Crystal record: LiCu2Sb2 (I4/mmm)

This crystal was modelled from LiCu2P2 (I4/mmm) by replacing P by Sb.

How was it computed?
r2SCAN: meta-GGA DFT (VASP), gave the structure
PBEsol: plane-wave DFT (VASP), relaxed for itself
PET-OMat-S: machine-learned potential, relaxed for itself

Computing times, on virtual CPUs of a shared Intel Xeon server
Method | k-points | One run
r2SCAN (VASP) | 10×10×10 | not given
r2SCAN (GPAW) | 10×10×10 | 6 min on 8 CPUs
PBEsol (VASP) | 10×10×10 | not given
PET-OMat-S | n/a | under 1 s on 1 CPU
One run is the wall time to compute the 5-atom cell from scratch, at fixed geometry with those k-points, plus any analysis of its bands, orbitals and charges, which differs between methods.

A machine-learned potential finds that this structure, once disturbed, distorts and gains at least 67 meV per atom. The density of states is a broadened average over interpolated bands, and can be 20% or more from the value at the Fermi level itself.

Where are the atoms?
The crystal is tetragonal (I4/mmm). Its primitive cell in JSON:
{"lattice_angstrom": [[0.0, -4.2801, 0.0], [-4.2801, 0.0, 0.0], [2.14, -2.14, -5.6999]], "species": ["Li", "Sb", "Sb", "Cu", "Cu"], "fractional": [[0.0, 0.0, 0.0], [0.6226, 0.3774, 0.7548], [0.3774, 0.6226, 0.2452], [0.75, 0.75, 0.5], [0.25, 0.25, 0.5]]}

What does the calculation predict?
Method | Formation energy (eV/atom) | Volume per atom (Å³) | Density of states at E_F (states/eV per atom) | Highest phonon at Γ (cm⁻¹)
r2SCAN | −0.099 | 20.88 | 0.22 | n/a
PBEsol | −0.052 | 20.47 | 0.24 | 194
PET-OMat-S | −0.052 | 21.18 | n/a | 185

It has no band gap in r2SCAN, and the states at the Fermi level are mainly Sb p and Cu d.

What is known of its stability?
At 0 K, PBEsol finds it unstable, with imaginary vibration at the zone centre (down to 99i cm⁻¹).